Crystal record: Y4GeO8 (C2/m)

This crystal was derived from Ga4GeO8 (C2/m) by replacing Ga by Y.

How was it computed?
r2SCAN: meta-GGA DFT (our DFT code), gave the structure
HSE06: hybrid DFT (our DFT code), at the r2SCAN geometry
PBEsol: plane-wave DFT (our DFT code), relaxed for itself

Computing times, on virtual CPUs of a shared AMD EPYC server
Method | k-points | One run
r2SCAN (our DFT code) | 8×8×8 | 2.8 min on 1 CPU
PBEsol (our DFT code) | 8×8×8 | 1.7 min on 1 CPU
r2SCAN+rVV10 (our DFT code) | 8×8×8 | 52 s on 2 CPUs
TASK (VASP) | 8×8×8 | not given
HSE06 (our DFT code) | 4×4×4 | 58 s on 2 CPUs
r2SCANh (our DFT code) | 4×4×4 | 65 s on 2 CPUs
One run is the wall time to compute the 13-atom cell from scratch, at fixed geometry with those k-points, plus any analysis of its bands, orbitals and charges, which differs between methods.

An atom moved by 1.1 Å as the cell relaxed, so its bonds may not be those that it was built with. A machine-learned potential finds that this structure, once disturbed, distorts and gains at least 53 meV per atom.

What does the calculation predict?
Method | Band gap (eV) | Formation energy (eV/atom) | Volume per atom (Å³) | Bulk modulus (GPa)
r2SCAN | 3.47 | −3.288 | 14.00 | n/a
HSE06 | 4.53 | n/a | n/a | n/a
PBEsol | 2.90 | −3.108 | 13.80 | 137

In r2SCAN the gap is indirect; the valence edge is mainly O p.

What is known of its stability?
At 0 K, r2SCAN finds it unstable, with imaginary vibration at the zone centre (down to 223i cm⁻¹).

Where are the atoms?
The crystal is monoclinic (C2/m). Its primitive cell in extended XYZ format, in Å:
13
Lattice="0 -3.3764 0 -6.8343 1.6882 -0.0362 -0.809 1.6882 -7.8915" pbc="T T T"
O -3.524 -1.688 -2.187
O -4.119 1.688 -5.74
O -1.013 -1.688 -6.125
O -6.631 1.688 -1.803
O -6.006 0 -3.945
O -1.637 0 -3.983
O -1.251 -1.688 -0.165
O -6.393 1.688 -7.763
Y -1.364 -1.688 -2.623
Y -6.279 1.688 -5.304
Y -2.825 0 -5.87
Y -4.819 0 -2.058
Ge 0 0 0